HfTiN2 (I41/amd)

The starting structure is a calculated one from the Alexandria database (agm002163334).

We optimised the atoms and lattice with plane-wave r2SCAN in VASP, keeping the symmetry. We then ran HLE17 (VASP) on the result. For comparison we relaxed it with the machine-learned potential PET-OMat-S.

Computing times, on virtual CPUs of a shared Intel Xeon server
Method | k-points | One run
r2SCAN (VASP) | 12×12×12 | not given
HLE17 (VASP) | 12×12×12 | not given
r2SCAN+rVV10 (VASP) | 12×12×12 | not given
PET-OMat-S | n/a | under 1 s on 1 CPU
PBEsol+DMFT (w2dynamics) | 8×8×8 | 6.2 min on 8 CPUs
One run is the wall time to compute the 8-atom cell from scratch, at fixed geometry with those k-points, plus any analysis of its bands, orbitals and charges, which differs between methods. DMFT's k-points and times are for primitive cells, which can have fewer atoms, and one run covers its bands and all the iterations of its loop.

HLE17 is the meta-GGA TPSS with its exchange raised by a quarter and its correlation halved, for band gaps. The density of states is a broadened average over interpolated bands, and can be 20% or more from the value at the Fermi level itself.

The crystal is tetragonal (I41/amd). Its primitive cell in POSCAR format:
HfTiN2
1.0
-2.1997 2.1997 4.393
2.1997 -2.1997 4.393
2.1997 2.1997 -4.393
N Ti Hf
4 2 2
Direct
0.7509 0.7509 0
0.9991 0.4991 0.5
0.5009 0.0009 0.5
0.2491 0.2491 0
0 0 0
0.75 0.25 0.5
0.25 0.75 0.5
0.5 0.5 0

Property | Method and value
Formation energy (eV/atom) | r2SCAN gives −1.971, PET-OMat-S gives −1.782
Volume per atom (Å³) | r2SCAN gives 10.63, PET-OMat-S gives 10.77
Bulk modulus (GPa) | PET-OMat-S gives 257
Density of states at E_F (states/eV per atom) | r2SCAN gives 0.37, HLE17 gives 0.45
Highest phonon at Γ (cm⁻¹) | PET-OMat-S gives 532

It has no band gap in r2SCAN, and the states at the Fermi level are mainly Ti d and Hf d. Dynamical mean-field theory (PBEsol+DMFT in w2dynamics; U = 4.6 eV and J = 0.57 eV on Ti d; a static U of 6 eV on N p) describes the paramagnet at 600 K. Such results depend on U and J, and some true Mott insulators stay metals. The paramagnet is a Fermi liquid. It has a mass enhancement of 1.2 and no large unscreened d moment.

At 0 K, local-orbital LDA in the program SIESTA finds no imaginary vibration at the zone centre.